Relaxed structures: LiZnN

Biaxial strain was applied to LiZnN in the (111) plane. Positive strain is tensile. The atoms and the rest of the lattice relaxed, so that the only stress is the imposed one.

LiZnN (F-43m), -1.5% biaxial strain in the (111) plane, relaxed in PBEsol (VASP):
{"group": "R3m", "cell": {"a": 3.384, "c": 8.503}, "sites": [["Li", "3a", 0, 0, 0.2502], ["N", "3a", 0, 0, 0.9995], ["Zn", "3a", 0, 0, 0.7503]]}

LiZnN (F-43m), +1.5% biaxial strain in the (111) plane, relaxed in PBEsol (VASP):
{"group": "R3m", "cell": {"a": 3.488, "c": 8.338}, "sites": [["Li", "3a", 0, 0, 0.2499], ["N", "3a", 0, 0, 0.0003], ["Zn", "3a", 0, 0, 0.7498]]}

LiZnN (F-43m), +1.5% biaxial strain in the (111) plane, relaxed in LDA (SIESTA):
{"group": "R3m", "cell": {"a": 3.443, "c": 8.231}, "sites": [["Li", "3a", 0, 0, 0.2499], ["N", "3a", 0, 0, 0.0005], ["Zn", "3a", 0, 0, 0.7495]]}

LiZnN (F-43m), +3% biaxial strain in the (111) plane, relaxed in PBEsol (VASP):
{"group": "R3m", "cell": {"a": 3.539, "c": 8.266}, "sites": [["Li", "3a", 0, 0, 0.25], ["N", "3a", 0, 0, 0.0004], ["Zn", "3a", 0, 0, 0.7496]]}

LiZnN (F-43m), +3% biaxial strain in the (111) plane, relaxed in LDA (SIESTA):
{"group": "R3m", "cell": {"a": 3.494, "c": 8.159}, "sites": [["Li", "3a", 0, 0, 0.7501], ["N", "3a", 0, 0, 0.9991], ["Zn", "3a", 0, 0, 0.2508]]}

LiZnN (F-43m), +3% biaxial strain in the (111) plane, other dimensions held, relaxed in PBEsol (VASP):
{"group": "R3m", "cell": {"a": 3.539, "c": 8.416}, "sites": [["Li", "3a", 0, 0, 0.2498], ["N", "3a", 0, 0, 0.0001], ["Zn", "3a", 0, 0, 0.7501]]}

LiZnN (F-43m), +3% biaxial strain in the (111) plane, other dimensions held, relaxed in LDA (SIESTA):
{"group": "R3m", "cell": {"a": 3.494, "c": 8.308}, "sites": [["Li", "3a", 0, 0, 0.7503], ["N", "3a", 0, 0, 0.9995], ["Zn", "3a", 0, 0, 0.2502]]}
